Cubic V2Co9Ni12C6 from first principles

The starting structure is that of V2Co21B6 (Fm-3m), with the Co on one of its sites replaced by Ni, and B replaced by C.

VASP relaxed the atoms and the lattice in PBE, with PBE PAW potentials (C, V_pv, Co, Ni_pv), a 520 eV cutoff, Gaussian smearing of 0.1 eV and 5×5×5 k-points along the computed cell's own vectors. The spins are collinear and spin–orbit coupling is left out, so no moment has an orbital part. An atom's moment is the part within a sphere round it, so the atoms' moments needn't add up to the cell's. In a test, such moments on V to Ni lay typically 0.2 to 0.4 μB from measured ordered moments.

Computing times, on virtual CPUs of a shared Intel Xeon server
Method | k-points | Work | Runs | Total CPU time
PBE (VASP) | 5×5×5 | 1 cell of 29 atoms, relaxed | 2 | 1.7 h
A total includes any relaxation, mostly from another method's geometry, and further runs for band edges, spin states, other properties or references, whose cells and meshes can differ.

The PBE formation energy is against the pure elements, each relaxed by the same method, and has no fitted corrections. In a test on known compounds, such values lay typically 0.05 eV per atom from measured enthalpies, and over 0.18 in one case of ten.

The crystal is cubic (Fm-3m). Its 29-atom cell in JSON:
{"lattice_angstrom": [[0.0, 5.1509, 5.1509], [5.1509, 0.0, 5.1509], [5.1509, 5.1509, 0.0]], "species": ["C", "C", "C", "C", "C", "C", "V", "V", "Co", "Co", "Co", "Co", "Co", "Co", "Co", "Co", "Co", "Ni", "Ni", "Ni", "Ni", "Ni", "Ni", "Ni", "Ni", "Ni", "Ni", "Ni", "Ni"], "fractional": [[0.7216, 0.7216, 0.2784], [0.2784, 0.7216, 0.2784], [0.7216, 0.2784, 0.2784], [0.2784, 0.2784, 0.7216], [0.7216, 0.2784, 0.7216], [0.2784, 0.7216, 0.7216], [0.75, 0.75, 0.75], [0.25, 0.25, 0.25], [0.0, 0.0, 0.0], [0.6176, 0.6176, 0.1472], [0.6176, 0.1472, 0.6176], [0.1472, 0.6176, 0.6176], [0.6176, 0.6176, 0.6176], [0.3824, 0.3824, 0.8528], [0.3824, 0.8528, 0.3824], [0.8528, 0.3824, 0.3824], [0.3824, 0.3824, 0.3824], [0.0, 0.0, 0.3377], [0.6623, 0.0, 0.3377], [0.0, 0.6623, 0.3377], [0.6623, 0.3377, 0.0], [0.0, 0.3377, 0.0], [0.0, 0.3377, 0.6623], [0.3377, 0.6623, 0.0], [0.3377, 0.0, 0.6623], [0.3377, 0.0, 0.0], [0.0, 0.0, 0.6623], [0.0, 0.6623, 0.0], [0.6623, 0.0, 0.0]]}

Spin moments in μB, in the same order of atoms:
PBE: 0.00 0.00 0.00 0.00 0.00 0.00 −0.08 −0.08 1.80 0.15 0.15 0.15 0.15 0.15 0.15 0.15 0.15 0.19 0.19 0.19 0.19 0.19 0.19 0.19 0.19 0.19 0.19 0.19 0.19

Property | Method and value
Net spin moment of the 29-atom cell | PBE gives 5.00 μB
Formation energy | PBE gives 0.029 eV/atom
Volume | PBE gives 9.43 Å³ per atom

In PBE the state given has parallel spins, and no gap or one of under 0.1 eV. Its spins started with sizes of 2.5 μB on V, 2.5 μB on Co and 1.5 μB on Ni. The crystal was relaxed from a start with parallel spins. No other order was tried, so the true one is left open. The relaxation kept the symmetry of the atoms and their starting spins. Any distortions of under 0.02 Å were then averaged out.

As the formation energy is positive, the crystal is unstable against its elements in this method.